MgYRh2SnSi (C2/m)

MgYRh2SnSi was derived from MgYRh2Ge2 (P-3m1) by replacing Ge by Sn, then replacing 50% of the Sn by Si in an ordered pattern.

The geometry is from r2SCAN (our DFT code, 500 eV cutoff) under symmetry constraints. Single-point runs followed with the hybrid HSE06 (our DFT code). Values from PBEsol (our DFT code) and the machine-learned potential PET-OMat-S follow a separate relaxation.

Computing times, on virtual CPUs of a shared AMD EPYC server
Method | k-points | One run
r2SCAN (our DFT code) | 8×8×8 | 3.3 min on 2 CPUs
r2SCAN (VASP) | 8×8×8 | not given
PBEsol (our DFT code) | 8×8×8 | 1.7 min on 2 CPUs
HSE06 (our DFT code) | 8×8×8 | 2.4 min on 16 CPUs
PET-OMat-S | n/a | under 1 s on 1 CPU
One run is the wall time to compute the 12-atom cell from scratch, at fixed geometry with those k-points, plus any analysis of its bands, orbitals and charges, which differs between methods.

HSE06 tends to make a metal's bands too wide and its moments too large, so a GGA is often nearer to measurement. The density of states is a broadened average over interpolated bands, and can be 20% or more from the value at the Fermi level itself.

The crystal is monoclinic (C2/m). Its primitive cell in fractional coordinates:
a, b, c = 4.267, 7.566, 8.179 Å; α, β, γ = 119.11°, 105.12°, 90°
Mg 0.75 0.75 0.5
Mg 0.25 0.25 0.5
Si 0.6439 0.9765 0.2877
Si 0.8561 0.5235 0.7123
Sn 0.1214 0.4534 0.2428
Sn 0.3786 0.0466 0.7572
Y 0.0055 0.9638 0.0109
Y 0.4945 0.5362 0.9891
Rh 0.8185 0.1654 0.6371
Rh 0.3251 0.6461 0.6501
Rh 0.1749 0.8539 0.3499
Rh 0.6815 0.3346 0.3629

At 0 K, PET-OMat-S finds no imaginary vibration in a supercell of 24 atoms. Its r2SCAN energy of mixing from MgYRh2Sn2 and MgYRh2Si2 in the P-3m1 structure is −15 meV/atom.

Property | Method and value
Formation energy (eV/atom) | r2SCAN gives −0.837, PBEsol gives −0.811, PET-OMat-S gives −0.784
Volume per atom (Å³) | r2SCAN gives 18.35, PBEsol gives 17.89, PET-OMat-S gives 18.58
Bulk modulus (GPa) | PET-OMat-S gives 97
Density of states within 0.4 eV of E_F (states/eV per atom) | r2SCAN gives 0.43, HSE06 gives 0.36, PBEsol gives 0.47

It has no band gap in r2SCAN. It has none in HSE06 either.